Crystal record: CsInTe2 (I-4m2)

The starting structure is a calculated one from the Alexandria database (agm003082778).

Method
Structure relaxed by HSE06 in the program VASP. Also run on that structure: MS2 (GPAW). Relaxed separately: r2SCAN (VASP) and the machine-learned potential MACE-MPA-0.

Computing times, on virtual CPUs of a shared Intel Xeon server
Method | k-points | One run
HSE06 (VASP) | 4×4×4 | not given
r2SCAN (VASP) | 7×7×7 | not given
MS2 (GPAW) | 7×7×7 | 12 min on 2 CPUs
DD-r2SCANH (VASP) | 4×4×4 | not given
MACE-MPA-0 | n/a | under 1 s on 1 CPU
One run is the wall time to compute the 4-atom cell from scratch, at fixed geometry with those k-points, plus any analysis of its bands, orbitals and charges, which differs between methods. One run of DD-r2SCANH (VASP) leaves out the run for its permittivity. Semilocal runs correct the energies, forces and stresses of HSE06 (VASP) for a coarse k-mesh, and a single run's time leaves them out.

Spin-orbit coupling is left out of the properties listed below, though the crystal holds Te. The HSE06 k-mesh is coarse, which can put its gap about 0.05 eV off.

Structure
{"space_group": "I-4m2 (No. 119)", "abc_angstrom": [4.485, 4.485, 16.211], "angles": [90, 90, 90], "sites": [["In", "2c", 0, 0.5, 0.25], ["Te", "4e", 0, 0, 0.3555], ["Cs", "2a", 0, 0, 0]]}

In has 4 Te at 2.82 Å.

Properties
Property | Method and value
Band gap (eV) | HSE06 gives 1.42, r2SCAN gives 1.01, MS2 gives 1.03
Formation energy (eV/atom) | HSE06 gives −0.823, r2SCAN gives −0.885, MACE-MPA-0 gives −0.720
Volume per atom (Å³) | HSE06 gives 40.76, r2SCAN gives 40.80, MACE-MPA-0 gives 41.78
Bulk modulus (GPa) | MACE-MPA-0 gives 19
Harmonic-mean electron mass (m_e) | r2SCAN gives 0.180
Harmonic-mean hole mass (m_e) | r2SCAN gives 0.86
Shear modulus (GPa) | MACE-MPA-0 gives 9
Debye temperature from elasticity (K) | MACE-MPA-0 gives 132

In HSE06 the gap is indirect; the conduction edge is mainly In s, Te s and Te p. All-electron PBEsol in the program Elk disagrees on the band gap, giving 0.53 eV. Local-orbital WC in the program SIESTA disagrees on the band gap, giving 0.55 eV.

Stability
At 0 K, HSE06 finds no imaginary vibration at the zone centre.